Relaxed structures: GeHfO3

In GeHfO3, one Ge atom in 7 was replaced by Al or Ag. All runs used one cell of 35 atoms, in which the atoms and the lattice relaxed.

GeHfO3 (R3m), relaxed in r2SCAN+D3(BJ)-ATM:
{"group": "R3m", "cell": {"a": 5.774, "c": 7.258}, "sites": [["Ge", "3a", 0, 0, 0.6149], ["Hf", "3a", 0, 0, 0.011], ["O", "9b", 0.0336, 0.5168, 0.4571]]}

Al substituting for Ge in GeHfO3 (R3m), 1 in 7, spin-polarized, relaxed in r2SCAN:
{"group": "R3", "cell": {"a": 15.284, "c": 7.298}, "sites": [["Al", "3a", 0, 0, 0.3598], ["Ge", "9b", 0.048, 0.809, 0.0517], ["Ge", "9b", 0.1426, 0.4282, 0.3845], ["Hf", "3a", 0, 0, 0.9849], ["Hf", "9b", 0.0477, 0.8096, 0.6569], ["Hf", "9b", 0.1433, 0.4293, 0.99], ["O", "9b", 0.0091, 0.5117, 0.5437], ["O", "9b", 0.0121, 0.4026, 0.877], ["O", "9b", 0.0264, 0.8951, 0.8773], ["O", "9b", 0.0596, 0.212, 0.5437], ["O", "9b", 0.0736, 0.7047, 0.5438], ["O", "9b", 0.1065, 0.0212, 0.2127], ["O", "9b", 0.1999, 0.7498, 0.2104]]}

Al substituting for Ge in GeHfO3 (R3m), 1 in 7, spin-polarized, relaxed in PBEsol:
{"group": "R3", "cell": {"a": 15.245, "c": 7.271}, "sites": [["Al", "3a", 0, 0, 0.3626], ["Ge", "9b", 0.048, 0.8089, 0.055], ["Ge", "9b", 0.1424, 0.428, 0.3876], ["Hf", "3a", 0, 0, 0.9853], ["Hf", "9b", 0.0476, 0.8097, 0.6574], ["Hf", "9b", 0.1433, 0.4293, 0.9905], ["O", "9b", 0.0088, 0.5114, 0.5424], ["O", "9b", 0.0125, 0.4027, 0.8752], ["O", "9b", 0.0264, 0.8952, 0.8763], ["O", "9b", 0.06, 0.2124, 0.5424], ["O", "9b", 0.0735, 0.705, 0.5425], ["O", "9b", 0.1065, 0.0213, 0.2119], ["O", "9b", 0.1996, 0.7497, 0.2092]]}

Al substituting for Ge in GeHfO3 (R3m), 1 in 7, spin-polarized, relaxed in r2SCAN+D3(BJ)-ATM:
{"group": "R3", "cell": {"a": 15.268, "c": 7.263}, "sites": [["Al", "3a", 0, 0, 0.6391], ["Ge", "9b", 0.0477, 0.2384, 0.2812], ["Ge", "9b", 0.1424, 0.7147, 0.614], ["Hf", "3a", 0, 0, 0.0155], ["Hf", "9b", 0.0473, 0.2374, 0.6773], ["Hf", "9b", 0.1429, 0.7143, 0.0103], ["O", "9b", 0.0212, 0.1063, 0.7875], ["O", "9b", 0.0357, 0.6287, 0.7897], ["O", "9b", 0.0692, 0.3452, 0.4566], ["O", "9b", 0.0833, 0.8668, 0.4564], ["O", "9b", 0.1315, 0.1051, 0.1227], ["O", "9b", 0.164, 0.8215, 0.7898], ["O", "9b", 0.1809, 0.4547, 0.1231]]}

Al substituting for Ge in GeHfO3 (R3m), 1 in 7, spin-polarized, relaxed in HSE06:
{"group": "R3", "cell": {"a": 15.266, "c": 7.341}, "sites": [["Al", "3a", 0, 0, 0.642], ["Ge", "9b", 0.0478, 0.2385, 0.2836], ["Ge", "9b", 0.1424, 0.7147, 0.6165], ["Hf", "3a", 0, 0, 0.0138], ["Hf", "9b", 0.0474, 0.2374, 0.675], ["Hf", "9b", 0.143, 0.7143, 0.0084], ["O", "9b", 0.0213, 0.1066, 0.7873], ["O", "9b", 0.0355, 0.6285, 0.7896], ["O", "9b", 0.0693, 0.3455, 0.4562], ["O", "9b", 0.0831, 0.8665, 0.4562], ["O", "9b", 0.1312, 0.1048, 0.1229], ["O", "9b", 0.1641, 0.8217, 0.7896], ["O", "9b", 0.1809, 0.4546, 0.1229]]}

Ag substituting for Ge in GeHfO3 (R3m), 1 in 7, spin-polarized, relaxed in r2SCAN:
{"group": "R3", "cell": {"a": 15.265, "c": 7.345}, "sites": [["Ag", "3a", 0, 0, 0.4519], ["Ge", "9b", 0.0465, 0.8149, 0.0421], ["Ge", "9b", 0.1432, 0.429, 0.3833], ["Hf", "3a", 0, 0, 0.0158], ["Hf", "9b", 0.0473, 0.8102, 0.6568], ["Hf", "9b", 0.1439, 0.4301, 0.9879], ["O", "9b", 0.01, 0.4008, 0.8832], ["O", "9b", 0.0128, 0.5128, 0.5469], ["O", "9b", 0.0245, 0.8954, 0.8705], ["O", "9b", 0.0588, 0.2072, 0.5416], ["O", "9b", 0.0747, 0.7051, 0.5467], ["O", "9b", 0.1182, 0.0232, 0.1841], ["O", "9b", 0.2006, 0.7484, 0.2076]]}

Ag substituting for Ge in GeHfO3 (R3m), 1 in 7, spin-polarized, relaxed in PBEsol:
{"group": "R3", "cell": {"a": 15.222, "c": 7.315}, "sites": [["Ag", "3a", 0, 0, 0.559], ["Ge", "9b", 0.0469, 0.2369, 0.2807], ["Ge", "9b", 0.1495, 0.7134, 0.6193], ["Hf", "3a", 0, 0, 0.9887], ["Hf", "9b", 0.0475, 0.2366, 0.6776], ["Hf", "9b", 0.1429, 0.7137, 0.0084], ["O", "9b", 0.0231, 0.1183, 0.8178], ["O", "9b", 0.0365, 0.6281, 0.7871], ["O", "9b", 0.0667, 0.3433, 0.4493], ["O", "9b", 0.0822, 0.8665, 0.4595], ["O", "9b", 0.1282, 0.104, 0.1321], ["O", "9b", 0.168, 0.8213, 0.7871], ["O", "9b", 0.1851, 0.4591, 0.1255]]}

Ag substituting for Ge in GeHfO3 (R3m), 1 in 7, spin-polarized, relaxed in r2SCAN+D3(BJ)-ATM:
{"group": "R3", "cell": {"a": 15.245, "c": 7.315}, "sites": [["Ag", "3a", 0, 0, 0.5471], ["Ge", "9b", 0.0475, 0.2377, 0.2825], ["Ge", "9b", 0.1486, 0.7132, 0.6237], ["Hf", "3a", 0, 0, 0.9853], ["Hf", "9b", 0.0472, 0.2366, 0.679], ["Hf", "9b", 0.1434, 0.7139, 0.0104], ["O", "9b", 0.0232, 0.1182, 0.8163], ["O", "9b", 0.0365, 0.6284, 0.7865], ["O", "9b", 0.0674, 0.3432, 0.45], ["O", "9b", 0.0819, 0.8672, 0.4592], ["O", "9b", 0.129, 0.1045, 0.1301], ["O", "9b", 0.1669, 0.8204, 0.7863], ["O", "9b", 0.185, 0.4596, 0.1252]]}

Ag substituting for Ge in GeHfO3 (R3m), 1 in 7, spin-polarized, relaxed in HSE06:
{"group": "R3", "cell": {"a": 15.257, "c": 7.387}, "sites": [["Ag", "3a", 0, 0, 0.4493], ["Ge", "9b", 0.0463, 0.8148, 0.0394], ["Ge", "9b", 0.1428, 0.4286, 0.3823], ["Hf", "3a", 0, 0, 0.0182], ["Hf", "9b", 0.0473, 0.8104, 0.6575], ["Hf", "9b", 0.1439, 0.4302, 0.9893], ["O", "9b", 0.0103, 0.401, 0.8826], ["O", "9b", 0.0127, 0.5132, 0.5477], ["O", "9b", 0.0245, 0.8954, 0.871], ["O", "9b", 0.0591, 0.2076, 0.5412], ["O", "9b", 0.0747, 0.7051, 0.5475], ["O", "9b", 0.1186, 0.0233, 0.1841], ["O", "9b", 0.2005, 0.7484, 0.2081]]}
